Cubic CaZnAl from first principles

CaZnAl was built from CaZnSn (F-43m) by replacing Sn by Al.

PBEsol: plane-wave DFT (our DFT code), gave the structure
HSE06: hybrid DFT (our DFT code), relaxed for itself

Computing times, on virtual CPUs of a shared AMD EPYC server
Method | k-points | One run
PBEsol (our DFT code) | 11×11×11 | 17 s on 1 CPU
r2SCAN (our DFT code) | 11×11×11 | 34 s on 1 CPU
MS1 (VASP) | 11×11×11 | not given
HSE06 (our DFT code) | 9×9×9 | 42 s on 4 CPUs
HSE12 (our DFT code) | 9×9×9 | 51 s on 4 CPUs
One run is the wall time to compute the 3-atom cell from scratch, at fixed geometry with those k-points, plus any analysis of its bands, orbitals and charges, which differs between methods.

A machine-learned potential finds that this structure, once disturbed, distorts and gains at least 6 meV per atom. PBEsol: This metal's shear constants change too much with the k-mesh or smearing to give. The plasma energy is the unscreened one, from the bands' slopes on the Fermi surface, which was sampled on a fine grid of its own, and not on the k-mesh. It is not the plasmon's energy, which is shifted by transitions between bands. Among metals that have been measured, Drude fits to optical data mostly come within 10% of such values for simple and noble metals. They are up to about 40% lower for transition metals and their compounds, and lower still for strongly correlated ones. The product ρλ of resistivity and mean free path follows from the Fermi surface alone, which was sampled on a fine grid of its own, and not on the k-mesh. It assumes one mean free path λ for all electrons, and gives neither ρ nor λ by itself. The smaller it is, the less resistivity a thin film's or wire's surfaces add. As a guide to real films it is rough: among metals that have been measured, fits to resistivity against thickness match it for some, and are larger for most, at times tenfold. HSE06 tends to make a metal's bands too wide and its moments too large, so a GGA is often nearer to measurement.

Property | PBEsol | HSE06
Formation energy (eV/atom) | −0.073 | −0.049
Volume per atom (Å³) | 23.12 | 24.42
Drude plasma energy (mean over directions), in eV | 3.87 | n/a
Resistivity times mean free path, ρλ (mean over directions), in 10⁻¹⁶ Ω m² | 13.7 | n/a

It has no band gap in PBEsol, and the states at the Fermi level are mainly Al p. It has none in HSE06 or HSE12 either.

At 0 K, PBEsol finds no imaginary vibration at the zone centre, though the machine-learned potential PET-MAD-S 1.6 finds almost no stiffness against one strain.

{"space_group": "F-43m (No. 216)", "abc_angstrom": [6.522, 6.522, 6.522], "angles": [90, 90, 90], "sites": [["Ca", "4a", 0, 0, 0], ["Zn", "4c", 0.25, 0.25, 0.25], ["Al", "4b", 0, 0, 0.5]]}